Relaxed structures: MgGeP2

One point defect at a time was put into MgGeP2: Mg vacancy; P vacancy; P-on-Ge antisite. The perfect cell has 32 atoms. Its lattice was held, and the atoms relaxed.

MgGeP2 (P-4m2), relaxed in PBEsol (GPAW):
{"group": "P-4m2", "cell": {"a": 3.847, "c": 5.926}, "sites": [["Ge", "1c", 0.5, 0.5, 0.5], ["Mg", "1a", 0, 0, 0], ["P", "2g", 0, 0.5, 0.7316]]}

MgGeP2 (P-4m2), relaxed in MS0 (VASP):
{"group": "P-4m2", "cell": {"a": 3.847, "c": 5.918}, "sites": [["Ge", "1c", 0.5, 0.5, 0.5], ["Mg", "1a", 0, 0, 0], ["P", "2g", 0, 0.5, 0.7306]]}

A neutral Mg vacancy in MgGeP2 (P-4m2), 32-atom cell, relaxed in r2SCAN (VASP):
{"group": "I-42m", "cell": {"a": 10.88, "c": 11.836}, "sites": [["Ge", "16j", 0.0087, 0.2484, 0.2639], ["Mg", "2b", 0, 0, 0.5], ["Mg", "4c", 0, 0.5, 0], ["Mg", "8i", 0.2147, 0.2147, 0.0015], ["P", "8i", 0.0762, 0.0762, 0.8492], ["P", "8i", 0.1437, 0.1437, 0.3867], ["P", "16j", 0.1218, 0.3684, 0.1353]]}

A neutral Mg vacancy in MgGeP2 (P-4m2), 32-atom cell, relaxed in PBEsol (GPAW):
{"group": "I-42m", "cell": {"a": 10.88, "c": 11.852}, "sites": [["Ge", "16j", 0.0099, 0.2485, 0.2666], ["Mg", "2b", 0, 0, 0.5], ["Mg", "4c", 0, 0.5, 0], ["Mg", "8i", 0.2089, 0.2089, 0.0019], ["P", "8i", 0.0741, 0.0741, 0.8464], ["P", "8i", 0.1462, 0.1462, 0.391], ["P", "16j", 0.1215, 0.3673, 0.1349]]}

A neutral Mg vacancy in MgGeP2 (P-4m2), 32-atom cell, relaxed in MS0 (VASP):
{"group": "I-42m", "cell": {"a": 10.882, "c": 11.836}, "sites": [["Ge", "16j", 0.0072, 0.2477, 0.263], ["Mg", "2b", 0, 0, 0.5], ["Mg", "4c", 0, 0.5, 0], ["Mg", "8i", 0.2174, 0.2174, 0.001], ["P", "8i", 0.0789, 0.0789, 0.8497], ["P", "8i", 0.142, 0.142, 0.3848], ["P", "16j", 0.1218, 0.3684, 0.1356]]}

A neutral P vacancy in MgGeP2 (P-4m2), 32-atom cell, relaxed in r2SCAN (VASP):
{"group": "Fmm2", "cell": {"a": 15.387, "b": 15.387, "c": 11.836}, "sites": [["Ge", "8d", 0.1227, 0, 0.8968], ["Ge", "8d", 0.1227, 0, 0.3714], ["Ge", "16e", 0.1247, 0.2493, 0.8719], ["Mg", "8c", 0, 0.1159, 0.113], ["Mg", "8c", 0, 0.1259, 0.627], ["Mg", "16e", 0.2462, 0.1242, 0.6248], ["P", "4a", 0, 0, 0.4885], ["P", "8b", 0.25, 0.25, 0.4885], ["P", "8c", 0, 0.2465, 0.9899], ["P", "8d", 0.2423, 0, 0.49], ["P", "16e", 0.1237, 0.1242, 0.254], ["P", "16e", 0.124, 0.1206, 0.7663]]}

A neutral P vacancy in MgGeP2 (P-4m2), 32-atom cell, relaxed in PBEsol (GPAW):
{"group": "Fmm2", "cell": {"a": 15.386, "b": 15.386, "c": 11.852}, "sites": [["Ge", "8d", 0.121, 0, 0.9027], ["Ge", "8d", 0.1222, 0, 0.3702], ["Ge", "16e", 0.124, 0.2495, 0.8712], ["Mg", "8c", 0, 0.1104, 0.1055], ["Mg", "8c", 0, 0.1257, 0.6279], ["Mg", "16e", 0.2456, 0.1243, 0.6261], ["P", "4a", 0, 0, 0.4886], ["P", "8b", 0.25, 0.25, 0.488], ["P", "8c", 0, 0.2464, 0.9911], ["P", "8d", 0.2412, 0, 0.4903], ["P", "16e", 0.1221, 0.1243, 0.2519], ["P", "16e", 0.1236, 0.1192, 0.7681]]}

A neutral P vacancy in MgGeP2 (P-4m2), 32-atom cell, relaxed in MS0 (VASP):
{"group": "Fmm2", "cell": {"a": 15.39, "b": 15.39, "c": 11.836}, "sites": [["Ge", "8d", 0.1226, 0, 0.8975], ["Ge", "8d", 0.1227, 0, 0.3712], ["Ge", "16e", 0.1243, 0.2495, 0.8718], ["Mg", "8c", 0, 0.1161, 0.1132], ["Mg", "8c", 0, 0.1256, 0.6271], ["Mg", "16e", 0.2461, 0.1243, 0.6247], ["P", "4a", 0, 0, 0.488], ["P", "8b", 0.25, 0.25, 0.4879], ["P", "8c", 0, 0.2467, 0.9897], ["P", "8d", 0.242, 0, 0.4901], ["P", "16e", 0.1239, 0.124, 0.254], ["P", "16e", 0.1239, 0.1209, 0.7666]]}

A neutral P-on-Ge antisite in MgGeP2 (P-4m2), 32-atom cell, relaxed in r2SCAN (VASP):
{"group": "I-42m", "cell": {"a": 10.88, "c": 11.836}, "sites": [["Ge", "2a", 0, 0, 0], ["Ge", "4c", 0, 0.5, 0], ["Ge", "8i", 0.2485, 0.2485, 0.5019], ["Mg", "16j", 0.0009, 0.2476, 0.7497], ["P", "2b", 0, 0, 0.5], ["P", "8i", 0.1176, 0.1176, 0.3909], ["P", "8i", 0.1266, 0.1266, 0.8859], ["P", "16j", 0.1248, 0.3749, 0.6168]]}

A neutral P-on-Ge antisite in MgGeP2 (P-4m2), 32-atom cell, relaxed in PBEsol (GPAW):
{"group": "I-42m", "cell": {"a": 10.88, "c": 11.852}, "sites": [["Ge", "2a", 0, 0, 0], ["Ge", "4c", 0, 0.5, 0], ["Ge", "8i", 0.2483, 0.2483, 0.5021], ["Mg", "16j", 0.0007, 0.2474, 0.7498], ["P", "2b", 0, 0, 0.5], ["P", "8i", 0.1175, 0.1175, 0.3906], ["P", "8i", 0.1268, 0.1268, 0.8858], ["P", "16j", 0.1246, 0.3748, 0.6172]]}

A neutral P-on-Ge antisite in MgGeP2 (P-4m2), 32-atom cell, relaxed in MS0 (VASP):
{"group": "I-42m", "cell": {"a": 10.882, "c": 11.836}, "sites": [["Ge", "2a", 0, 0, 0], ["Ge", "4c", 0, 0.5, 0], ["Ge", "8i", 0.2482, 0.2482, 0.503], ["Mg", "16j", 0.0013, 0.2473, 0.7498], ["P", "2b", 0, 0, 0.5], ["P", "8i", 0.117, 0.117, 0.3913], ["P", "8i", 0.1272, 0.1272, 0.8866], ["P", "16j", 0.1248, 0.3749, 0.617]]}
